Computed properties of K2NaUI6 (Fm-3m)

This crystal was derived from Cs2NaUCl6 (Fm-3m) by replacing Cs by K, then replacing Cl by I.

How was it computed?
PBEsol: plane-wave DFT (our DFT code), gave the structure
HSE06: hybrid DFT (our DFT code), at the PBEsol geometry

Computing times, on virtual CPUs of a shared AMD EPYC server
Method | k-points | One run
PBEsol (our DFT code) | 4×4×4 | 63 s on 2 CPUs
r2SCAN (VASP) | 4×4×4 | not given
CAM-B3LYP (VASP) | 2×2×2 | not given
HSE06 (our DFT code) | 4×4×4 | 3.7 min on 16 CPUs
One run is the wall time to compute the 10-atom cell from scratch, at fixed geometry with those k-points, plus any analysis of its bands, orbitals and charges, which differs between methods.

A machine-learned potential finds that this structure, once disturbed, distorts and gains at least 56 meV per atom. Spin-orbit coupling is left out of the properties listed below, though the crystal holds I. The formation energy's elemental references include the I2 molecule. In compounds of U, Np and Pu the orbital moment opposes the spin and is usually the larger, so a spin moment doesn't compare with a measured moment. Spin-orbit coupling is left out of the properties listed below, though it is strong in a 5f shell. Spin-orbit coupling splits 5f bands by about 1 eV, so the gaps, masses and densities of states of a method without it are rough. PBEsol: Without a Hubbard U, the 5f levels lie too near the Fermi level, and PBEsol's volumes for magnetic 5f compounds are typically 4 to 5% below the measured ones. HSE06: A partly filled 5f shell can settle in one of several states, which need not be the lowest, nor the same in every cell. Bulk K2NaUI6 was computed with parallel spins. At its relaxed geometry under PBEsol, one antiparallel start ends within 15 meV per magnetic atom, so the true order is left open.

Where are the atoms?
The crystal is cubic (Fm-3m). Its primitive cell in extended XYZ format, in Å:
10
Lattice="0 6.0948 6.0948 6.0948 0 6.0948 6.0948 6.0948 0" pbc="T T T"
Na 6.095 6.095 6.095
I 6.095 3.052 6.095
I 6.095 9.138 6.095
I 6.095 6.095 9.138
I 6.095 6.095 3.052
I 9.138 6.095 6.095
I 3.052 6.095 6.095
K 3.047 3.047 3.047
K 9.142 9.142 9.142
U 0 0 0

What is known of its stability?
At 0 K, PBEsol finds it unstable, with imaginary vibration at the zone centre (down to 46i cm⁻¹).

What does the calculation predict?
Method | Band gap (eV) | Formation energy (eV/atom) | Spin moment per atom (μB) | Volume per atom (Å³)
PBEsol | 0.35 | −1.212 | 0.30 | 45.28
HSE06 | 2.54 | n/a | 0.30 | n/a

In PBEsol the valence edge is mainly U f; the conduction edge is mainly U f. CAM-B3LYP typically makes a semiconductor's gap 2.5 eV too wide. The hybrid CAM-B3LYP in the program VASP disagrees on the band gap, giving 5.41 eV.